Relaxed structures: WMo3

In WMo3, every Mo atom was replaced by Nb or Re. Each began in the structure of WMo3, and the atoms and the lattice relaxed within its symmetry.

WRe3 (Pmma), unstable to distortion according to a learned potential, relaxed in PBEsol (VASP):
{"group": "Pmma", "cell": {"a": 3.099, "b": 4.387, "c": 8.811}, "sites": [["Re", "2e", 0.25, 0, 0.8662], ["Re", "2f", 0.25, 0.5, 0.115], ["Re", "2f", 0.25, 0.5, 0.6273], ["W", "2e", 0.25, 0, 0.3757]]}

WNb3 (Pmma), held on the lattice of WMo3, relaxed in PBEsol (VASP):
{"group": "Pmma", "cell": {"a": 3.138, "b": 4.438, "c": 8.878}, "sites": [["Nb", "2e", 0.25, 0, 0.8715], ["Nb", "2f", 0.25, 0.5, 0.126], ["Nb", "2f", 0.25, 0.5, 0.624], ["W", "2e", 0.25, 0, 0.3789]]}
